Orthorhombic Mn2Zn3Ga2 from first principles

The starting structure is that of Ru2Zn3Sn2 (Pnma), with Ru replaced by Mn, and Sn replaced by Ga.

VASP relaxed the atoms and the lattice in PBE, with PBE PAW potentials (Mn_pv, Zn, Ga_d), a 520 eV cutoff, Gaussian smearing of 0.1 eV and 4×6×2 k-points along the computed cell's own vectors. The spins are collinear and spin–orbit coupling is left out, so no moment has an orbital part. An atom's moment is the part within a sphere round it, so the atoms' moments needn't add up to the cell's. In a test, such moments on V to Ni lay typically 0.2 to 0.4 μB from measured ordered moments. In a test, a search of spin orders like the one below ended with antiparallel spins for three in four known antiferromagnets, and with parallel ones for seven in eight ferromagnets.

Computing times, on virtual CPUs of a shared server
Method | k-points | Work | Runs | Total CPU time
PBE (VASP) | 4×6×2 | 1 cell of 28 atoms, relaxed | 5 | 11 h
A total includes any relaxation, mostly from another method's geometry, and further runs for band edges, spin states, other properties or references, whose cells and meshes can differ.

The PBE formation energy is against the pure elements, each relaxed by the same method, and has no fitted corrections. In a test on known compounds, such values lay typically 0.05 eV per atom from measured enthalpies, and over 0.18 in one case of ten. It doesn't show whether the crystal is stable against other compounds.

The crystal is orthorhombic, Pnma (No. 62), with a = 7.888 Å, b = 4.315 Å, c = 12.256 Å. These and the sites are of the conventional cell, and the computed one has 28 atoms.

Element | Site | Position | Spin moment in PBE (μB)
Mn | 4c | 0.4705, 1/4, 0.3649 | 2.92
Mn | 4c | 0.3393, 1/4, 0.1405 | 2.67
Zn | 4c | 0.0108, 1/4, 0.5515 | −0.04
Zn | 4c | 0.1565, 3/4, 0.0971 | −0.05
Zn | 4c | 0.1034, 1/4, 0.7538 | −0.05
Ga | 4c | 0.1530, 1/4, 0.3106 | −0.09
Ga | 4c | 0.1737, 1/4, 0.9641 | −0.06

Property | Method and value
Net spin moment of the 28-atom cell | PBE gives 21.58 μB
Formation energy | PBE gives −0.015 eV/atom
Volume | PBE gives 14.90 Å³ per atom

In PBE the state given has parallel spins, and no gap or one of under 0.1 eV. Its spins started with sizes of 4 μB on Mn. The crystal was first relaxed from a start with parallel spins, and two other patterns of signs were then tried at that geometry. The first state is the one given. The nearest other had antiparallel spins that cancel, and lay 16 meV per atom of Mn above it. An order that wasn't tried may lie lower. The relaxation kept the symmetry of the atoms and their starting spins. Any distortions of under 0.02 Å were then averaged out.